Relaxed structures: Ca4Bi6O13

In Ca4Bi6O13, one Ca atom in 8 was replaced by Na, K or Ba. All runs used one cell of 46 atoms, in which the atoms and the lattice relaxed.

Ca4Bi6O13 (Pm), relaxed in HSE06 (our DFT code):
{"group": "Pm", "cell": {"a": 5.932, "b": 7.24, "c": 9.257, "beta": 108.68}, "sites": [["Bi", "1a", 0.5555, 0, 0.2049], ["Bi", "1a", 0.7816, 0, 0.6569], ["Bi", "1b", 0.5414, 0.5, 0.2021], ["Bi", "1b", 0.7702, 0.5, 0.6597], ["Bi", "2c", 0.1484, 0.2722, 0.431], ["Ca", "2c", 0.0004, 0.2467, 0.0022], ["Ca", "2c", 0.4292, 0.2467, 0.8597], ["O", "1a", 0.0598, 0, 0.4309], ["O", "1a", 0.2813, 0, 0.9994], ["O", "1a", 0.7129, 0, 0.8625], ["O", "1b", 0.2905, 0.5, 0.9906], ["O", "1b", 0.7308, 0.5, 0.8712], ["O", "2c", 0.0116, 0.2406, 0.7397], ["O", "2c", 0.2871, 0.2721, 0.2528], ["O", "2c", 0.4652, 0.2721, 0.609], ["O", "2c", 0.7028, 0.2406, 0.1222]]}

Ca4Bi6O13 (started in Pm), relaxed in PBEsol (our DFT code):
{"group": "Amm2", "cell": {"a": 7.176, "b": 17.323, "c": 5.916}, "sites": [["Bi", "4c", 0.2715, 0, 0.8588], ["Bi", "4d", 0, 0.1107, 0.3366], ["Bi", "4e", 0.5, 0.1123, 0.34], ["Ca", "8f", 0.2474, 0.2152, 0.7823], ["O", "2a", 0, 0, 0.9756], ["O", "4d", 0, 0.2191, 0.4954], ["O", "4e", 0.5, 0.2202, 0.4913], ["O", "8f", 0.2479, 0.152, 0.1356], ["O", "8f", 0.2593, 0.0897, 0.6239]]}

Ca4Bi6O13 (started in Pm), relaxed in r2SCAN (our DFT code):
{"group": "Amm2", "cell": {"a": 7.229, "b": 17.475, "c": 5.935}, "sites": [["Bi", "4c", 0.2722, 0, 0.8548], ["Bi", "4d", 0, 0.1118, 0.3336], ["Bi", "4e", 0.5, 0.1136, 0.3421], ["Ca", "8f", 0.2469, 0.2147, 0.7842], ["O", "2a", 0, 0, 0.9522], ["O", "4d", 0, 0.217, 0.4997], ["O", "4e", 0.5, 0.2203, 0.4902], ["O", "8f", 0.2433, 0.1536, 0.1401], ["O", "8f", 0.2669, 0.0895, 0.6242]]}

Ca4Bi6O13 (started in Pm), relaxed in vdW-DF3-opt1 (Quantum ESPRESSO):
{"group": "Amm2", "cell": {"a": 7.188, "b": 17.279, "c": 5.923}, "sites": [["Bi", "4c", 0.2718, 0, 0.8616], ["Bi", "4d", 0, 0.1099, 0.3374], ["Bi", "4e", 0.5, 0.1117, 0.3403], ["Ca", "8f", 0.2473, 0.2154, 0.7816], ["O", "2a", 0, 0, 0.9795], ["O", "4d", 0, 0.2196, 0.4944], ["O", "4e", 0.5, 0.2206, 0.4913], ["O", "8f", 0.2484, 0.1511, 0.1336], ["O", "8f", 0.2582, 0.0897, 0.6242]]}

Ca4Bi6O13 (Pm), relaxed in r2SCAN+D4 (our DFT code):
{"group": "Pm", "cell": {"a": 5.913, "b": 7.209, "c": 9.167, "beta": 108.81}, "sites": [["Bi", "1a", 0.6543, 0, 0.2092], ["Bi", "1a", 0.8761, 0, 0.6526], ["Bi", "1b", 0.6603, 0.5, 0.2053], ["Bi", "1b", 0.8859, 0.5, 0.6566], ["Bi", "2c", 0.2889, 0.273, 0.4309], ["Ca", "2c", 0.4294, 0.2468, 0.8607], ["Ca", "2c", 0.9997, 0.2468, 0.0012], ["O", "1a", 0.1472, 0, 0.8651], ["O", "1a", 0.3848, 0, 0.4309], ["O", "1a", 0.7129, 0, 0.9967], ["O", "1b", 0.1406, 0.5, 0.8719], ["O", "1b", 0.6996, 0.5, 0.9899], ["O", "2c", 0.1451, 0.2673, 0.6099], ["O", "2c", 0.4168, 0.2432, 0.1257], ["O", "2c", 0.7221, 0.2431, 0.7362], ["O", "2c", 0.9662, 0.2673, 0.252]]}

Na substituting for Ca in Ca4Bi6O13 (Pm), 1 in 8, spin-polarized, relaxed in HSE06 (our DFT code):
46
Lattice="2.9175 0.0041 -8.7656 5.9278 7.2205 0.0218 5.9344 -7.2261 0.0312" pbc="T T T"
O 4.579 0.011 -8.732
Na 8.829 1.821 -8.674
Ca 8.854 5.341 -8.727
O 12.65 1.744 -7.66
O 12.666 -1.922 -7.552
O 6.747 -1.665 -7.642
O 6.627 1.846 -7.562
Bi 5.453 3.626 -7.057
Bi 5.567 -3.594 -6.979
Bi 5.55 -0.02 -6.91
Bi 11.491 0.074 -6.913
O 9.793 -5.132 -6.484
O 3.877 -2.004 -6.535
O 9.842 -1.991 -6.515
O 9.976 1.866 -6.442
O 2.057 0.017 -5.106
O 7.915 0.017 -5.085
Bi 8.44 5.249 -4.956
Bi 8.444 -5.24 -4.88
Bi 8.457 -1.944 -4.945
Bi 8.553 1.948 -4.932
O 3.889 -1.99 -3.436
O 9.82 -1.855 -3.42
O 3.904 1.907 -3.412
O 9.851 1.843 -3.331
Bi 5.608 0.021 -3.003
Bi 5.595 3.602 -2.975
Bi 5.58 -3.606 -2.94
Bi 11.56 -0.011 -2.933
O 6.779 1.779 -2.384
O 6.794 -5.479 -2.252
O 6.766 -1.748 -2.295
O 6.78 5.426 -2.269
Ca 2.963 -1.786 -1.222
Ca 8.893 -1.794 -1.225
O 4.597 -0.029 -1.213
Ca 3.022 1.786 -1.193
Ca 8.8 1.774 -1.159
O 4.65 3.657 -1.178
O 4.707 -3.595 -1.097
O 10.595 -0.05 -1.106
O 7.636 -3.605 -0.101
Ca 5.913 -5.45 0.027
Ca 5.918 -1.699 0.02
O 7.685 -0.072 0.007
O 7.732 3.66 -0.041

Na substituting for Ca in Ca4Bi6O13 (Pm), 1 in 8, spin-polarized, relaxed in PBEsol (our DFT code):
46
Lattice="2.9596 -0.015 -8.6205 5.9095 7.1807 0.0025 5.9164 -7.1865 -0.0199" pbc="T T T"
Na 8.873 1.759 -8.56
Ca 8.889 5.329 -8.615
O 12.734 -1.858 -7.487
O 6.827 -1.752 -7.472
O 12.705 1.766 -7.533
O 6.734 1.766 -7.44
Bi 5.579 -3.605 -6.855
Bi 11.512 -0.017 -6.852
Bi 5.582 -0.021 -6.782
Bi 5.552 3.559 -6.819
O 9.852 -1.82 -6.47
O 3.889 -1.956 -6.445
O 9.974 1.776 -6.383
O 3.873 1.89 -6.437
Bi 8.393 -5.233 -4.9
Bi 8.419 -1.94 -4.949
O 1.839 -0.007 -4.925
O 7.73 0.005 -4.93
Bi 8.474 1.932 -4.921
Bi 8.376 5.201 -4.909
O 3.898 -1.909 -3.388
O 9.835 -1.83 -3.414
O 3.914 1.87 -3.363
O 9.827 1.831 -3.323
Bi 5.572 -3.59 -2.976
Bi 5.581 0.005 -3.027
Bi 11.503 0.006 -3.01
Bi 5.558 3.588 -2.972
O 6.823 1.802 -2.469
O 6.818 -5.401 -2.316
O 6.8 -1.788 -2.344
O 6.794 5.386 -2.328
Ca 2.975 -1.773 -1.207
Ca 8.891 -1.798 -1.225
O 4.63 -0.045 -1.174
Ca 8.8 1.78 -1.185
O 4.702 -3.579 -1.102
O 10.595 -0.024 -1.125
Ca 3.043 1.775 -1.143
O 4.643 3.635 -1.134
O 7.641 -3.592 -0.094
O 7.686 -0.062 -0.122
O 7.696 3.645 -0.11
Ca 5.927 -5.407 -0.023
Ca 5.932 -1.719 -0.022
O 1.703 -0.011 -0.05

Na substituting for Ca in Ca4Bi6O13 (Pm), 1 in 8, spin-polarized, relaxed in r2SCAN (our DFT code):
46
Lattice="2.9268 -0.0017 -8.7086 5.9268 7.2226 0.0198 5.9338 -7.2286 0.0197" pbc="T T T"
O 4.607 0.002 -8.698
Ca 8.867 5.343 -8.676
Na 8.848 1.808 -8.627
O 6.773 -1.685 -7.576
O 12.676 1.741 -7.6
O 12.689 -1.91 -7.511
O 6.667 1.835 -7.502
Bi 5.471 3.614 -6.976
Bi 5.568 -3.612 -6.92
Bi 11.496 0.051 -6.856
Bi 5.561 -0.033 -6.845
O 9.794 -5.167 -6.463
O 3.879 -1.992 -6.5
O 9.836 -1.989 -6.485
O 9.959 1.867 -6.427
O 2.002 0.014 -5.093
O 7.873 0.013 -5.083
Bi 8.421 -5.244 -4.865
Bi 8.431 -1.951 -4.915
Bi 8.52 1.952 -4.915
Bi 8.421 5.248 -4.923
O 3.895 -1.944 -3.406
O 9.827 -1.829 -3.401
O 3.906 1.88 -3.387
O 9.846 1.822 -3.315
Bi 5.6 0.018 -3.006
Bi 11.547 -0.007 -2.953
Bi 5.593 3.604 -2.978
Bi 5.585 -3.61 -2.944
O 6.803 1.796 -2.401
O 6.815 -5.464 -2.267
O 6.791 -1.766 -2.306
O 6.796 5.416 -2.285
Ca 2.97 -1.784 -1.206
Ca 8.899 -1.796 -1.21
O 4.62 -0.026 -1.185
Ca 3.028 1.785 -1.173
Ca 8.808 1.777 -1.153
O 4.653 3.655 -1.164
O 4.707 -3.599 -1.088
O 10.61 -0.047 -1.097
O 7.645 -3.61 -0.107
O 7.73 3.661 -0.059
Ca 5.921 -5.453 0.02
Ca 5.926 -1.708 0.017
O 7.69 -0.072 -0.017

Na substituting for Ca in Ca4Bi6O13 (Pm), 1 in 8, spin-polarized, relaxed in r2SCAN+D4 (our DFT code):
46
Lattice="2.9176 -0.0021 -8.6433 5.9031 7.2057 0.0183 5.911 -7.2123 0.0177" pbc="T T T"
Ca 8.819 -5.442 -8.624
O 4.592 0.001 -8.631
Na 8.817 1.8 -8.565
Ca 8.837 5.332 -8.613
O 6.755 -1.677 -7.496
O 12.635 1.734 -7.534
O 12.65 -1.905 -7.444
O 6.65 1.826 -7.424
Bi 5.545 -3.611 -6.857
Bi 5.452 3.606 -6.907
Bi 5.533 -0.035 -6.774
Bi 11.452 0.047 -6.794
O 9.745 -5.135 -6.411
O 3.862 -2.001 -6.449
O 9.801 -1.97 -6.441
O 9.912 1.857 -6.39
O 2.014 0.013 -5.071
O 7.825 0.012 -5.023
Bi 8.381 -1.953 -4.888
Bi 8.467 1.953 -4.885
Bi 8.368 5.228 -4.885
Bi 8.363 -5.227 -4.821
O 3.877 -1.953 -3.378
O 9.79 -1.845 -3.382
O 3.891 1.891 -3.361
O 9.808 1.831 -3.298
Bi 5.577 0.017 -3
Bi 11.502 -0.008 -2.952
Bi 5.563 3.594 -2.974
Bi 5.557 -3.6 -2.939
O 6.786 1.787 -2.408
O 6.804 -5.462 -2.271
O 6.773 -1.755 -2.31
O 6.779 5.41 -2.29
Ca 2.961 -1.778 -1.193
Ca 8.868 -1.793 -1.203
O 4.607 -0.025 -1.174
Ca 3.021 1.779 -1.156
O 4.646 3.644 -1.15
O 4.699 -3.59 -1.075
O 10.57 -0.048 -1.095
Ca 8.776 1.77 -1.147
O 7.625 -3.603 -0.11
O 7.704 3.652 -0.067
Ca 5.907 -1.702 0.014
O 7.663 -0.072 -0.023

K substituting for Ca in Ca4Bi6O13 (Pm), 1 in 8, spin-polarized, relaxed in HSE06 (our DFT code):
46
Lattice="2.9699 0.0231 -8.8747 5.9864 7.2327 -0.0097 5.9737 -7.2222 0.0242" pbc="T T T"
O 4.616 -0.022 -8.855
Ca 8.97 5.407 -8.873
Ca 8.932 -5.402 -8.83
K 8.926 1.84 -8.681
O 12.78 1.774 -7.832
O 12.831 -1.762 -7.749
O 6.838 -1.645 -7.707
O 6.568 1.78 -7.713
Bi 11.723 0.01 -7.194
Bi 5.687 -3.52 -7.067
Bi 5.595 0.011 -7.028
Bi 5.521 3.599 -7.034
O 9.763 -5.045 -6.563
O 10.02 -1.585 -6.627
O 9.853 5.048 -6.618
O 10.351 1.64 -6.322
O 2.021 0.01 -5.45
O 7.855 0.082 -5.184
Bi 8.647 -1.805 -5.09
Bi 8.511 5.286 -5.051
Bi 8.778 1.898 -4.966
Bi 8.481 -5.281 -4.949
O 3.891 -1.736 -3.517
O 9.908 -1.542 -3.492
O 3.895 1.665 -3.479
O 9.926 1.632 -3.305
Bi 5.555 0.007 -3.075
Bi 11.597 0 -2.984
Bi 5.679 3.611 -3.026
Bi 5.713 -3.61 -2.93
O 6.858 1.899 -2.506
O 6.829 -1.873 -2.32
O 6.834 5.31 -2.315
O 6.852 -5.321 -2.222
Ca 2.986 -1.791 -1.26
Ca 8.968 -1.8 -1.281
O 4.597 3.681 -1.285
O 4.648 -0.076 -1.242
Ca 3.024 1.805 -1.205
Ca 8.873 1.823 -1.219
O 4.7 -3.574 -1.142
O 10.761 -0.032 -1.125
O 7.807 -0.078 -0.133
O 7.676 -3.554 0.015
Ca 5.994 -1.713 -0.009
O 7.856 3.705 -0.044

K substituting for Ca in Ca4Bi6O13 (Pm), 1 in 8, spin-polarized, relaxed in PBEsol (our DFT code):
46
Lattice="2.9478 0.0087 -8.7084 5.9435 7.1758 0.0026 5.9493 -7.1805 0.0188" pbc="T T T"
K 8.893 1.797 -8.528
O 12.74 1.77 -7.615
O 12.785 -1.814 -7.54
O 6.847 -1.683 -7.524
O 6.597 1.779 -7.518
Bi 11.623 -0.013 -6.974
Bi 5.637 -3.52 -6.9
Bi 5.494 3.57 -6.873
Bi 5.537 0.004 -6.845
O 9.737 -5.194 -6.475
O 9.917 -1.622 -6.525
O 9.789 5.134 -6.515
O 10.224 1.649 -6.178
O 1.787 -0.006 -5.15
Bi 8.502 -1.87 -4.994
O 7.706 0.037 -4.989
Bi 8.394 5.195 -4.953
Bi 8.39 -5.228 -4.869
Bi 8.59 1.902 -4.814
O 3.887 -1.865 -3.445
O 9.862 -1.714 -3.431
O 3.887 1.782 -3.401
O 9.883 1.748 -3.216
Bi 5.576 -0.008 -3.069
Bi 5.63 -3.593 -2.953
Bi 11.567 -0.002 -2.973
Bi 5.594 3.599 -3.025
O 6.912 1.832 -2.585
O 6.83 -1.806 -2.352
O 6.86 -5.36 -2.264
O 6.835 5.339 -2.331
Ca 2.99 -1.771 -1.229
Ca 8.938 -1.804 -1.245
O 4.636 -0.076 -1.212
Ca 3.028 1.775 -1.168
Ca 8.85 1.795 -1.163
O 4.621 3.66 -1.205
O 4.721 -3.557 -1.089
O 10.687 -0.04 -1.083
O 7.778 -0.089 -0.135
O 7.799 3.673 -0.069
Ca 5.956 -5.4 0.014
O 7.651 -3.554 -0.034
Ca 5.969 -1.717 -0.023
O 1.682 -0.03 -0.028
Ca 5.97 5.352 -0.012

K substituting for Ca in Ca4Bi6O13 (Pm), 1 in 8, spin-polarized, relaxed in r2SCAN (our DFT code):
46
Lattice="2.9714 0.0187 -8.8121 5.9799 7.229 -0.0093 5.9695 -7.2204 0.018" pbc="T T T"
Ca 8.937 -5.404 -8.777
O 4.623 -0.021 -8.801
Ca 8.968 5.399 -8.816
K 8.932 1.833 -8.624
O 12.788 1.772 -7.764
O 12.836 -1.781 -7.7
O 6.851 -1.643 -7.64
O 6.591 1.771 -7.631
Bi 11.717 0 -7.114
Bi 5.68 -3.535 -7.002
Bi 5.529 3.601 -6.971
Bi 5.584 0.006 -6.947
O 9.999 -1.596 -6.596
O 9.829 5.03 -6.582
O 9.748 -5.042 -6.534
O 10.326 1.659 -6.281
O 2.025 0.005 -5.43
Bi 8.605 -1.832 -5.06
O 7.816 0.07 -5.128
Bi 8.472 5.262 -5.01
Bi 8.447 -5.266 -4.919
Bi 8.721 1.912 -4.93
O 3.889 -1.793 -3.481
O 9.901 -1.597 -3.469
O 3.893 1.716 -3.444
O 9.92 1.68 -3.283
Bi 5.577 0.005 -3.073
Bi 11.604 0.004 -2.993
Bi 5.655 3.612 -3.027
Bi 5.682 -3.607 -2.942
O 6.882 1.875 -2.522
O 6.836 -1.846 -2.333
O 6.843 5.337 -2.319
O 6.859 -5.349 -2.236
Ca 8.967 -1.803 -1.269
O 4.615 3.68 -1.25
Ca 2.989 -1.784 -1.24
O 4.651 -0.072 -1.23
Ca 3.027 1.797 -1.186
Ca 8.876 1.815 -1.205
O 4.713 -3.573 -1.117
O 10.745 -0.028 -1.125
O 7.804 -0.08 -0.136
O 7.851 3.701 -0.063
O 7.685 -3.561 -0.015
Ca 5.992 -1.713 -0.013

K substituting for Ca in Ca4Bi6O13 (Pm), 1 in 8, spin-polarized, relaxed in r2SCAN+D4 (our DFT code):
46
Lattice="2.9583 0.017 -8.7475 5.9571 7.2055 -0.0067 5.9458 -7.196 0.0173" pbc="T T T"
Ca 8.903 -5.387 -8.717
O 4.606 -0.018 -8.735
K 8.9 1.825 -8.563
O 12.744 1.761 -7.69
O 12.793 -1.772 -7.626
O 6.828 -1.636 -7.566
O 6.577 1.76 -7.55
Bi 11.664 -0.001 -7.043
Bi 5.653 -3.529 -6.938
Bi 5.552 0.004 -6.875
Bi 5.507 3.589 -6.907
O 9.949 -1.598 -6.55
O 9.701 -5.018 -6.487
O 9.783 5.008 -6.532
O 10.271 1.657 -6.235
O 2.021 0.003 -5.366
O 7.772 0.061 -5.066
Bi 8.546 -1.844 -5.025
Bi 8.418 5.231 -4.967
Bi 8.393 -5.237 -4.876
Bi 8.657 1.912 -4.893
O 3.875 -1.832 -3.453
O 9.864 -1.632 -3.449
O 3.881 1.753 -3.416
O 9.881 1.708 -3.262
Bi 5.567 0.009 -3.064
Bi 11.567 0.01 -2.989
Bi 5.623 3.604 -3.02
Bi 5.646 -3.59 -2.941
O 6.866 1.852 -2.527
O 6.816 -1.822 -2.338
O 6.827 5.341 -2.319
O 6.841 -5.352 -2.241
Ca 8.936 -1.796 -1.261
Ca 2.981 -1.775 -1.229
O 4.634 -0.069 -1.223
Ca 3.02 1.79 -1.171
Ca 8.846 1.805 -1.193
O 4.614 3.673 -1.229
O 4.71 -3.56 -1.101
O 10.698 -0.025 -1.124
O 7.775 -0.079 -0.133
O 7.825 3.688 -0.067
O 7.668 -3.551 -0.025
Ca 5.97 -1.706 -0.014
Ca 5.976 5.365 -0.004

Ba substituting for Ca in Ca4Bi6O13 (Pm), 1 in 8, relaxed in HSE06 (our DFT code):
46
Lattice="2.9818 0.0284 -8.8474 6.0273 7.2662 -0.0083 6.0081 -7.2502 0.032" pbc="T T T"
Ca 8.974 -5.431 -8.782
Ca 9.002 -1.792 -8.826
Ba 8.965 1.82 -8.637
O 6.86 -1.623 -7.774
O 6.598 1.793 -7.777
O 12.858 1.768 -7.77
O 12.931 -1.745 -7.738
Bi 5.692 -3.576 -7.009
Bi 5.639 -0.007 -7.039
Bi 11.844 -0.032 -7.039
Bi 5.538 3.639 -7.04
O 9.871 -5.136 -6.575
O 3.992 -1.983 -6.636
O 9.948 -1.888 -6.622
O 10.147 2.149 -6.293
O 2.074 0.027 -5.274
O 8.07 0.112 -5.259
Bi 8.657 5.329 -5.093
Bi 8.584 -5.264 -4.964
Bi 8.636 -1.844 -5.037
Bi 8.693 2.012 -4.814
O 3.953 -1.844 -3.498
O 9.982 -1.701 -3.476
O 3.946 1.799 -3.473
O 10.013 1.735 -3.286
Bi 5.636 -0.02 -3.071
Bi 11.692 -0.004 -2.992
Bi 5.699 3.636 -3.024
Bi 5.712 -3.63 -2.938
O 6.877 1.829 -2.406
O 6.838 -1.819 -2.306
O 6.862 5.387 -2.309
O 6.852 -5.414 -2.246
O 4.666 -0.058 -1.268
Ca 2.947 1.798 -1.259
Ca 3.003 -1.814 -1.238
Ca 9.027 -1.804 -1.221
Ca 9.032 1.777 -1.165
O 4.686 3.684 -1.25
O 4.759 -3.609 -1.124
O 10.794 -0.017 -1.146
O 7.743 -3.586 -0.037
O 7.838 -0.094 -0.022
O 1.648 -0.021 -0.016
O 7.892 3.681 -0.034
Ca 6.035 5.488 -0.005

Ba substituting for Ca in Ca4Bi6O13 (Pm), 1 in 8, relaxed in r2SCAN (our DFT code):
46
Lattice="2.9791 0.0323 -8.8124 6.0174 7.2589 -0.013 6.0064 -7.2497 0.0364" pbc="T T T"
Ca 8.976 -5.425 -8.751
Ba 8.964 1.819 -8.598
O 12.93 -1.764 -7.695
O 6.868 -1.615 -7.726
O 6.6 1.805 -7.729
O 12.861 1.777 -7.728
Bi 5.703 -3.562 -6.97
Bi 5.619 0.006 -6.984
Bi 11.823 -0.026 -6.98
Bi 5.533 3.657 -7.003
O 9.862 -5.149 -6.552
O 3.969 -1.985 -6.617
O 9.931 -1.861 -6.606
O 10.164 2.104 -6.258
O 2.05 0.029 -5.248
O 8.017 0.113 -5.231
Bi 8.608 5.309 -5.074
Bi 8.597 -1.855 -5.024
Bi 8.556 -5.251 -4.938
Bi 8.67 2.017 -4.793
O 3.946 -1.88 -3.476
O 9.97 -1.735 -3.46
O 3.946 1.818 -3.45
O 10.004 1.745 -3.258
Bi 5.639 -0.022 -3.08
Bi 11.69 -0.009 -2.996
Bi 5.673 3.633 -3.038
Bi 5.692 -3.633 -2.948
O 6.894 1.812 -2.419
O 6.849 -1.81 -2.312
O 6.869 5.391 -2.318
O 6.865 -5.428 -2.249
O 4.664 -0.062 -1.26
Ca 3.004 -1.809 -1.233
Ca 9.023 -1.805 -1.217
Ca 2.95 1.794 -1.25
Ca 9.026 1.77 -1.155
O 4.685 3.686 -1.233
O 4.762 -3.61 -1.105
O 10.784 -0.024 -1.135
O 7.74 -3.589 -0.051
O 7.889 3.679 -0.054
Ca 6.02 -1.816 0.012
O 7.841 -0.097 -0.027
O 1.654 -0.019 -0.023
Ca 6.03 5.48 -0.016

Ba substituting for Ca in Ca4Bi6O13 (Pm), 1 in 8, relaxed in vdW-DF3-opt1 (Quantum ESPRESSO):
46
Lattice="2.9649 0.0346 -8.7021 5.9926 7.2102 -0.0136 5.9956 -7.2128 0.044" pbc="T T T"
Ca 8.968 -5.39 -8.653
Ba 8.953 1.816 -8.517
O 6.886 -1.652 -7.576
O 6.621 1.828 -7.581
O 12.855 1.815 -7.583
O 12.908 -1.813 -7.538
Bi 5.703 -3.522 -6.861
Bi 5.573 0.024 -6.854
Bi 5.528 3.66 -6.897
Bi 11.74 -0.009 -6.844
O 3.928 -1.904 -6.541
O 9.9 -1.765 -6.533
O 3.853 1.962 -6.511
O 10.139 1.966 -6.177
O 7.815 0.085 -5.055
Bi 8.519 -1.872 -4.965
O 1.852 0.02 -5.036
Bi 8.511 5.253 -5.006
Bi 8.497 -5.224 -4.869
Bi 8.586 1.992 -4.724
O 3.938 -1.9 -3.434
O 9.94 -1.773 -3.416
O 3.938 1.821 -3.397
O 9.974 1.757 -3.208
Bi 5.628 -0.03 -3.085
Bi 5.63 3.616 -3.052
Bi 5.66 -3.619 -2.959
Bi 11.669 -0.015 -2.989
O 6.927 1.801 -2.455
O 6.894 -5.404 -2.267
O 6.879 -1.803 -2.341
O 6.884 5.368 -2.341
Ca 3.012 -1.794 -1.215
Ca 9.013 -1.8 -1.201
O 4.672 -0.077 -1.216
Ca 2.956 1.782 -1.224
O 4.677 3.674 -1.207
O 4.765 -3.592 -1.079
O 10.767 -0.028 -1.084
Ca 9.023 1.764 -1.126
O 7.711 -3.578 -0.061
O 7.845 -0.094 -0.058
O 1.692 -0.014 -0.062
O 7.86 3.67 -0.071
Ca 6.016 -1.806 -0.011
Ca 6.018 5.444 -0.032

Ba substituting for Ca in Ca4Bi6O13 (Pm), 1 in 8, relaxed in r2SCAN+D4 (our DFT code):
46
Lattice="2.9684 0.0383 -8.7507 5.9951 7.2375 -0.0182 5.9834 -7.2278 0.0407" pbc="T T T"
Ca 8.946 -5.403 -8.687
Ba 8.936 1.82 -8.538
O 6.853 -1.604 -7.655
O 6.587 1.807 -7.66
O 12.819 1.781 -7.657
O 12.89 -1.752 -7.619
Bi 5.686 -3.543 -6.905
Bi 5.599 0.015 -6.918
Bi 11.774 -0.019 -6.914
Bi 5.517 3.654 -6.944
O 3.953 -1.962 -6.569
O 9.891 -1.847 -6.556
O 9.822 -5.136 -6.498
O 10.124 2.113 -6.206
O 2.01 0.036 -5.214
O 7.967 0.121 -5.217
Bi 8.542 -1.845 -4.99
Bi 8.557 5.299 -5.046
Bi 8.508 -5.226 -4.895
Bi 8.612 2.018 -4.753
O 3.928 -1.851 -3.455
O 9.924 -1.714 -3.437
O 3.931 1.794 -3.427
O 9.961 1.727 -3.239
Bi 5.607 -0.03 -3.078
Bi 11.64 -0.013 -2.994
Bi 5.655 3.619 -3.032
Bi 5.672 -3.627 -2.939
O 6.882 1.818 -2.42
O 6.835 -1.817 -2.313
O 6.855 5.368 -2.323
O 6.849 -5.404 -2.247
Ca 2.997 -1.803 -1.22
Ca 8.993 -1.801 -1.208
O 4.659 -0.066 -1.245
Ca 2.944 1.789 -1.238
O 4.67 3.675 -1.227
O 4.745 -3.601 -1.097
O 10.754 -0.023 -1.123
Ca 8.995 1.768 -1.144
O 7.715 -3.579 -0.051
O 7.862 3.672 -0.055
Ca 6.001 -1.811 0.011
O 7.817 -0.098 -0.031
O 1.659 -0.017 -0.029
Ca 6.013 5.462 -0.021
